Relaxed structures: Ni2Cu3

Films of Ni2Cu3 with (10-11) faces were cut to different thicknesses. Each has the bulk's composition, and bare surfaces. Indices refer to the conventional cell of the ordered crystal (R-3m). On the cubic axes of the simpler crystal in which Ni and Cu aren't told apart, (10-11) is of the type {733}. The in-plane lattice was held at the bulk's, and all atoms relaxed.

Ni2Cu3 (R-3m), relaxed in PBEsol:
{"group": "R-3m", "cell": {"a": 2.48, "c": 30.562}, "sites": [["Cu", "3b", 0, 0, 0.5], ["Cu", "6c", 0, 0, 0.2994], ["Ni", "6c", 0, 0, 0.1002]]}

The (10-11) surface of Ni2Cu3 (R-3m), 4.3 Å film, relaxed in PBEsol:
10
Lattice="2.4801 0 0 -1.24 10.2125 0 0 0 16.8555" pbc="T T F"
Ni 0 3.164 6.753
Cu 0 9.155 7.028
Cu 1.24 5.128 7.359
Cu 0 0.949 7.688
Ni 0 7.062 8.143
Ni 1.24 2.85 8.712
Cu 1.24 8.962 9.167
Cu 0 4.784 9.496
Cu 1.24 0.757 9.827
Ni 1.24 6.747 10.102

The (10-11) surface of Ni2Cu3 (R-3m), 6.4 Å film, relaxed in PBEsol:
15
Lattice="2.4801 0 0 -1.24 10.2125 0 0 0 18.998" pbc="T T F"
Ni 0 3.136 6.722
Cu 0 9.127 6.98
Cu 1.24 5.105 7.344
Cu 0 0.932 7.707
Ni 0 7.028 8.201
Ni 1.24 2.88 8.714
Cu 1.24 8.988 9.078
Cu 0 4.88 9.499
Cu 1.24 0.773 9.92
Ni 1.24 6.881 10.284
Ni 0 2.733 10.797
Cu 0 8.828 11.291
Cu 1.24 4.656 11.654
Cu 0 0.634 12.018
Ni 0 6.625 12.276

The (10-11) surface of Ni2Cu3 (R-3m), 8.6 Å film, relaxed in PBEsol:
20
Lattice="2.4801 0 0 -1.24 10.2125 0 0 0 21.1405" pbc="T T F"
Ni 0 3.147 6.722
Cu 0 9.115 6.976
Cu 1.24 5.115 7.344
Cu 0 0.932 7.693
Ni 0 7.026 8.235
Ni 1.24 2.87 8.703
Cu 1.24 8.988 9.065
Cu 0 4.873 9.49
Cu 1.24 0.78 9.921
Ni 1.24 6.857 10.328
Ni 0 2.753 10.812
Cu 0 8.831 11.22
Cu 1.24 4.737 11.651
Cu 0 0.622 12.075
Ni 0 6.74 12.438
Ni 1.24 2.584 12.906
Cu 1.24 8.678 13.448
Cu 0 4.495 13.796
Cu 1.24 0.495 14.164
Ni 1.24 6.464 14.419
